K3HF2 (Immm)

This crystal was built from Na3HF2 (Immm) by replacing Na by K.

We optimised the atoms and lattice with plane-wave r2SCAN in our DFT code, keeping the symmetry. We then ran the hybrid HSE06 (VASP) and RPA@r2SCAN (VASP) on the result. For comparison we relaxed it with PBEsol (VASP).

Computing times, on virtual CPUs of a shared AMD EPYC server
Method | k-points | One run
r2SCAN (our DFT code) | 7×7×7 | 29 s on 1 CPU
PBEsol (VASP) | 7×7×7 | not given
r2SCAN+D3(BJ)-ATM (our DFT code) | 7×7×7 | 19 s on 1 CPU
HSE06 (VASP) | 4×4×4 | not given
RS-DDH (our DFT code) | 4×4×4 | 36 s on 1 CPU
RPA@r2SCAN (VASP) | n/a | not given
HSE06+BSE (VASP) | 7×7×7 | not given
One run is the wall time to compute the 6-atom cell from scratch, at fixed geometry with those k-points, plus any analysis of its bands, orbitals and charges, which differs between methods. One run of RS-DDH (our DFT code) leaves out the run for its permittivity. Semilocal runs correct the energies, forces and stresses of HSE06 (VASP) for a coarse k-mesh, and a single run's time leaves them out. The time of a method with +BSE in its name includes its semilocal bands and screening, but not the run whose gap it borrows. The RPA's time for a cell covers about twenty starts of its program, on the primitive cell and several k-meshes, which count as one run.

The RPA's numerical error is about 5 meV per atom in a crystal with a clear gap and 15 in one without, or at times three times that, so it doesn't resolve smaller differences. The HSE06 k-mesh is coarse, which can put its gap about 0.05 eV off.

data_K3HF2
_symmetry_space_group_name_H-M 'Immm'
_symmetry_Int_Tables_number 71
_cell_length_a 3.824
_cell_length_b 5.398
_cell_length_c 11.481
_cell_angle_alpha 90
_cell_angle_beta 90
_cell_angle_gamma 90
loop_
_atom_site_label
_atom_site_fract_x
_atom_site_fract_y
_atom_site_fract_z
H1 0 0.5 0
F1 0.5 0 0.1662
K1 0 0 0
K2 0 0 0.326

K has 4 F at 2.65 to 2.70 and 2 H at 2.70 to 2.77 Å.

Band gap (eV): r2SCAN gives 4.64, HSE06 gives 5.39, PBEsol gives 4.07
Formation energy (eV/atom): r2SCAN gives −2.044, PBEsol gives −1.887, RPA@r2SCAN gives −2.043
Volume per atom (Å³): r2SCAN gives 19.75, PBEsol gives 19.53
Mean static permittivity: r2SCAN gives 6.0, PBEsol gives 6.7
Bulk modulus (GPa): PBEsol gives 26
Harmonic-mean electron mass (m_e): r2SCAN gives 1.041, HSE06 gives 0.992, PBEsol gives 1.038

In r2SCAN the gap is indirect; the valence edge is mainly H s; the conduction edge is mainly K s. The hybrid RS-DDH in our DFT code disagrees on the band gap, giving 7.68 eV. Excitons were added by the Bethe-Salpeter equation (HSE06+BSE, in VASP), on PBEsol bands moved rigidly to the gap of HSE06. In tests, such excitons' binding energies lay up to 35% above those of published calculations. The ions are held still. In a polar crystal their screening weakens the real binding, at times severalfold if it is well under 1 eV. The equation's k-mesh and limited bands can put its refractive index 5% off, or 10% near the absorption edge. HSE06's gap is often 1 to 3 eV too narrow in a wide-gap crystal, and about 1 eV in a thin film, which puts the excitons too low by as much, and an index up to 15% too high. In HSE06+BSE, the lowest direct exciton's binding energy is 1.94 eV, the lowest bright exciton's energy is 4.05 eV and the mean refractive index at 589 nm is 1.64. The binding energy counts from the smallest direct gap, and that exciton is bright.

At 0 K, r2SCAN finds no imaginary vibration at the zone centre.